Ga4SeSTe4 (P1)

Ga4SeSTe4 was built from Ga2SeTe2 (Cc) by replacing 50% of the Se by S in an ordered pattern.

How was it computed?
r2SCAN: meta-GGA DFT (our DFT code), gave the structure
HSE06: hybrid DFT (our DFT code), at the r2SCAN geometry
PBEsol: plane-wave DFT (our DFT code), relaxed for itself

Computing times, on virtual CPUs of a shared Intel Xeon server
Method | k-points | One run
r2SCAN (our DFT code) | 5×5×4 | 2.5 min on 4 CPUs
PBEsol (our DFT code) | 5×5×4 | 2.8 min on 2 CPUs
r2SCAN+SOC (our DFT code) | 5×5×4 | 5.3 min on 4 CPUs
HSE06 (our DFT code) | 3×3×2 | 3.3 min on 1 CPU
DD-RSH-CAM (VASP) | 3×3×2 | not given
One run is the wall time to compute the 10-atom cell from scratch, at fixed geometry with those k-points, plus any analysis of its bands, orbitals and charges, which differs between methods. One run of DD-RSH-CAM (VASP) leaves out the run for its permittivity.

Spin-orbit coupling is left out of the properties listed below, though the crystal holds Te. The formation energy's elemental references include the S8 molecule.

Where are the atoms?
The crystal is triclinic (P1). Its primitive cell in POSCAR format:
Ga4SeSTe4
1.0
-4.7863 -3.9484 -3.5499
-4.7654 -3.9273 3.4983
-1.2153 7.869 0.0199
Ga S Se Te
4 1 1 4
Direct
0.9439 0.056 0.0011
0.0565 0.9495 0.5031
0.7665 0.5416 0.4978
0.551 0.7633 0.0001
0.0934 0.282 0.6198
0.2841 0.1126 0.1311
0.5996 0.4305 0.111
0.4329 0.6033 0.6134
0.9678 0.7473 0.1185
0.7518 0.9617 0.6162

What does the calculation predict?
Property | Method and value
Band gap (eV) | r2SCAN gives 1.62, HSE06 gives 2.08, PBEsol gives 1.03
Formation energy (eV/atom) | r2SCAN gives −0.513, PBEsol gives −0.376
Volume per atom (Å³) | r2SCAN gives 29.86, PBEsol gives 28.55
Mean static permittivity | r2SCAN gives 11.3

In r2SCAN the gap is direct; the valence edge is mainly Se p and Te p; the conduction edge is mainly Ga s and Te p. GAM in the program VASP disagrees on the volume per atom, giving 32.63 Å³.

What is known of its stability?
At 0 K, r2SCAN finds no imaginary vibration at the zone centre.